Magnetic moments of Nd4Mn2CoGa16 (P4/mmm)

The starting structure is that of Gd4Co3Ga16 (P4/mmm), with Gd replaced by Nd, and the Co on one of its sites replaced by Mn.

VASP relaxed the atoms and the lattice in PBE, with PBE PAW potentials (Mn_pv, Co, Ga_d, Nd_3), a 520 eV cutoff, Gaussian smearing of 0.1 eV and 4×4×2 k-points along the computed cell's own vectors. The spins are collinear and spin–orbit coupling is left out, so no moment has an orbital part. An atom's moment is the part within a sphere round it, so the atoms' moments needn't add up to the cell's. In a test, such moments on V to Ni lay typically 0.2 to 0.4 μB from measured ordered moments. In a test, a search of spin orders like the one below ended with antiparallel spins for three in four known antiferromagnets, and with parallel ones for seven in eight ferromagnets.

Computing times, on virtual CPUs of a shared server
Method | k-points | Work | Runs | Total CPU time
PBE (VASP) | 4×4×2 | 1 cell of 23 atoms, relaxed | 4 | 6.6 h
A total includes any relaxation, mostly from another method's geometry, and further runs for band edges, spin states, other properties or references, whose cells and meshes can differ.

The 4f electrons of Nd are frozen in the core, as in Nd³⁺, so no computed moment includes theirs. By Hund's rules the free ion has 3.27 μB, from spin and orbit together, and a crystal's field can lower that. The PBE formation energy is against the pure elements, each relaxed by the same method, and has no fitted corrections. In a test on known compounds, such values lay typically 0.05 eV per atom from measured enthalpies, and over 0.18 in one case of ten. It doesn't show whether the crystal is stable against other compounds.

The crystal is tetragonal (P4/mmm). Its 23-atom cell in JSON:
{"lattice_angstrom": [[6.1616, 0.0, 0.0], [0.0, 6.1616, 0.0], [0.0, 0.0, 11.4909]], "species": ["Mn", "Mn", "Co", "Ga", "Ga", "Ga", "Ga", "Ga", "Ga", "Ga", "Ga", "Ga", "Ga", "Ga", "Ga", "Ga", "Ga", "Ga", "Ga", "Nd", "Nd", "Nd", "Nd"], "fractional": [[0.5, 0.0, 0.5], [0.0, 0.5, 0.5], [0.5, 0.5, 0.0], [0.5, 0.5, 0.2141], [0.5, 0.5, 0.7859], [0.0, 0.0, 0.8098], [0.0, 0.0, 0.1902], [0.7801, 0.7801, 0.0], [0.2199, 0.2199, 0.0], [0.2199, 0.7801, 0.0], [0.7801, 0.2199, 0.0], [0.7462, 0.7462, 0.6165], [0.2538, 0.2538, 0.6165], [0.2538, 0.7462, 0.3835], [0.7462, 0.2538, 0.3835], [0.2538, 0.2538, 0.3835], [0.7462, 0.7462, 0.3835], [0.2538, 0.7462, 0.6165], [0.7462, 0.2538, 0.6165], [0.0, 0.5, 0.8068], [0.0, 0.5, 0.1932], [0.5, 0.0, 0.1932], [0.5, 0.0, 0.8068]]}

Spin moments in μB, without the 4f electrons of Nd, in the same order of atoms:
PBE: 2.30 2.30 −0.18 0.00 0.00 −0.02 −0.02 0.00 0.00 0.00 0.00 −0.04 −0.04 −0.04 −0.04 −0.04 −0.04 −0.04 −0.04 −0.03 −0.03 −0.03 −0.03

Net spin moment of the 23-atom cell, without the 4f electrons of Nd: PBE gives 3.91 μB
Formation energy: PBE gives −0.430 eV/atom
Volume: PBE gives 18.97 Å³ per atom

In PBE the state given has antiparallel spins that don't cancel, and no gap or one of under 0.1 eV. Its spins started with sizes of 4 μB on Mn and 2.5 μB on Co. The crystal was first relaxed from a start with parallel spins, and one other pattern of signs was then tried at that geometry. The first state is the one given. The other had antiparallel spins that cancel, and lay 24 meV per atom of Mn above it. An order that wasn't tried may lie lower. The relaxation kept the symmetry of the atoms and their starting spins. Any distortions of under 0.02 Å were then averaged out.